Relaxed structures: Ta3Au

In Ta3Au, one Ta atom in 24 was replaced by Pd or La. All runs used one cell of 32 atoms, in which the atoms and the lattice relaxed.

Ta3Au (Pm-3n), relaxed in optPBE-vdW (VASP):
{"group": "Pm-3n", "cell": {"a": 5.251}, "sites": [["Au", "2a", 0, 0, 0], ["Ta", "6c", 0, 0.5, 0.25]]}

Pd substituting for Ta in Ta3Au (Pm-3n), 1 in 24, relaxed in r2SCAN (our DFT code):
{"group": "I-4m2", "cell": {"a": 10.394, "c": 10.409}, "sites": [["Au", "8i", 0, 0.2545, 0.3772], ["Au", "8i", 0, 0.2556, 0.8761], ["Pd", "2a", 0, 0, 0], ["Ta", "2b", 0, 0, 0.5], ["Ta", "2c", 0, 0.5, 0.25], ["Ta", "2d", 0, 0.5, 0.75], ["Ta", "4e", 0, 0, 0.2514], ["Ta", "4f", 0, 0.5, 0.0015], ["Ta", "16j", 0.1248, 0.2462, 0.1241], ["Ta", "16j", 0.1255, 0.2454, 0.6262]]}

Pd substituting for Ta in Ta3Au (Pm-3n), 1 in 24, relaxed in PBEsol (our DFT code):
{"group": "I-4m2", "cell": {"a": 10.333, "c": 10.346}, "sites": [["Au", "8i", 0, 0.254, 0.3766], ["Au", "8i", 0, 0.2547, 0.8762], ["Pd", "2a", 0, 0, 0], ["Ta", "2b", 0, 0, 0.5], ["Ta", "2c", 0, 0.5, 0.25], ["Ta", "2d", 0, 0.5, 0.75], ["Ta", "4e", 0, 0, 0.2517], ["Ta", "4f", 0, 0.5, 0.0011], ["Ta", "16j", 0.1247, 0.2464, 0.1241], ["Ta", "16j", 0.1256, 0.2459, 0.6257]]}

Pd substituting for Ta in Ta3Au (Pm-3n), 1 in 24, relaxed in optPBE-vdW (VASP):
{"group": "I-4m2", "cell": {"a": 10.482, "c": 10.491}, "sites": [["Au", "8i", 0, 0.2545, 0.3771], ["Au", "8i", 0, 0.2555, 0.8764], ["Pd", "2a", 0, 0, 0], ["Ta", "2b", 0, 0, 0.5], ["Ta", "2c", 0, 0.5, 0.25], ["Ta", "2d", 0, 0.5, 0.75], ["Ta", "4e", 0, 0, 0.2515], ["Ta", "4f", 0, 0.5, 0.0012], ["Ta", "16j", 0.125, 0.2462, 0.1245], ["Ta", "16j", 0.1254, 0.2453, 0.6262]]}

Pd substituting for Ta in Ta3Au (Pm-3n), 1 in 24, relaxed in r2SCAN+SOC (our DFT code):
{"group": "I-4m2", "cell": {"a": 10.385, "c": 10.397}, "sites": [["Au", "8i", 0, 0.2537, 0.3771], ["Au", "8i", 0, 0.2552, 0.8761], ["Pd", "2a", 0, 0, 0], ["Ta", "2b", 0, 0, 0.5], ["Ta", "2c", 0, 0.5, 0.25], ["Ta", "2d", 0, 0.5, 0.75], ["Ta", "4e", 0, 0, 0.2505], ["Ta", "4f", 0, 0.5, 0.0012], ["Ta", "16j", 0.1249, 0.2468, 0.1242], ["Ta", "16j", 0.1254, 0.2457, 0.626]]}

Pd substituting for Ta in Ta3Au (Pm-3n), 1 in 24, relaxed in HSE06 (our DFT code):
{"group": "I-4m2", "cell": {"a": 10.399, "c": 10.414}, "sites": [["Au", "8i", 0, 0.2544, 0.3782], ["Au", "8i", 0, 0.2566, 0.8764], ["Pd", "2a", 0, 0, 0], ["Ta", "2b", 0, 0, 0.5], ["Ta", "2c", 0, 0.5, 0.25], ["Ta", "2d", 0, 0.5, 0.75], ["Ta", "4e", 0, 0, 0.2514], ["Ta", "4f", 0, 0.5, 0.0026], ["Ta", "16j", 0.1249, 0.2457, 0.124], ["Ta", "16j", 0.1258, 0.2448, 0.6274]]}

La substituting for Ta in Ta3Au (Pm-3n), 1 in 24, relaxed in r2SCAN (our DFT code):
{"group": "I-4m2", "cell": {"a": 10.496, "c": 10.505}, "sites": [["Au", "8i", 0, 0.248, 0.3813], ["Au", "8i", 0, 0.2569, 0.8746], ["La", "2a", 0, 0, 0], ["Ta", "2b", 0, 0, 0.5], ["Ta", "2c", 0, 0.5, 0.25], ["Ta", "2d", 0, 0.5, 0.75], ["Ta", "4e", 0, 0, 0.2593], ["Ta", "4f", 0, 0.5, 0.502], ["Ta", "16j", 0.1237, 0.2495, 0.6273], ["Ta", "16j", 0.1265, 0.2579, 0.134]]}

La substituting for Ta in Ta3Au (Pm-3n), 1 in 24, relaxed in PBEsol (our DFT code):
{"group": "I-4m2", "cell": {"a": 10.427, "c": 10.433}, "sites": [["Au", "8i", 0, 0.248, 0.3801], ["Au", "8i", 0, 0.2566, 0.8737], ["La", "2a", 0, 0, 0], ["Ta", "2b", 0, 0, 0.5], ["Ta", "2c", 0, 0.5, 0.25], ["Ta", "2d", 0, 0.5, 0.75], ["Ta", "4e", 0, 0, 0.2584], ["Ta", "4f", 0, 0.5, 0.5014], ["Ta", "16j", 0.124, 0.2495, 0.6266], ["Ta", "16j", 0.1263, 0.2572, 0.1329]]}

La substituting for Ta in Ta3Au (Pm-3n), 1 in 24, relaxed in optPBE-vdW (VASP):
{"group": "I-4m2", "cell": {"a": 10.576, "c": 10.602}, "sites": [["Au", "8i", 0, 0.2476, 0.3817], ["Au", "8i", 0, 0.2566, 0.8744], ["La", "2a", 0, 0, 0], ["Ta", "2b", 0, 0, 0.5], ["Ta", "2c", 0, 0.5, 0.25], ["Ta", "2d", 0, 0.5, 0.75], ["Ta", "4e", 0, 0, 0.2598], ["Ta", "4f", 0, 0.5, 0.502], ["Ta", "16j", 0.1239, 0.2498, 0.627], ["Ta", "16j", 0.1263, 0.2581, 0.1347]]}

La substituting for Ta in Ta3Au (Pm-3n), 1 in 24, relaxed in r2SCAN+SOC (our DFT code):
{"group": "I-4m2", "cell": {"a": 10.488, "c": 10.481}, "sites": [["Au", "8i", 0, 0.2479, 0.3803], ["Au", "8i", 0, 0.2569, 0.8741], ["La", "2a", 0, 0, 0], ["Ta", "2b", 0, 0, 0.5], ["Ta", "2c", 0, 0.5, 0.25], ["Ta", "2d", 0, 0.5, 0.75], ["Ta", "4e", 0, 0, 0.2582], ["Ta", "4f", 0, 0.5, 0.5013], ["Ta", "16j", 0.1239, 0.2495, 0.627], ["Ta", "16j", 0.1265, 0.2579, 0.1324]]}

La substituting for Ta in Ta3Au (Pm-3n), 1 in 24, relaxed in HSE06 (our DFT code):
{"group": "I-4m2", "cell": {"a": 10.499, "c": 10.519}, "sites": [["Au", "8i", 0, 0.2489, 0.3812], ["Au", "8i", 0, 0.2572, 0.8752], ["La", "2a", 0, 0, 0], ["Ta", "2b", 0, 0, 0.5], ["Ta", "2c", 0, 0.5, 0.25], ["Ta", "2d", 0, 0.5, 0.75], ["Ta", "4e", 0, 0, 0.2601], ["Ta", "4f", 0, 0.5, 0.5041], ["Ta", "16j", 0.1234, 0.249, 0.6278], ["Ta", "16j", 0.1266, 0.2578, 0.1345]]}
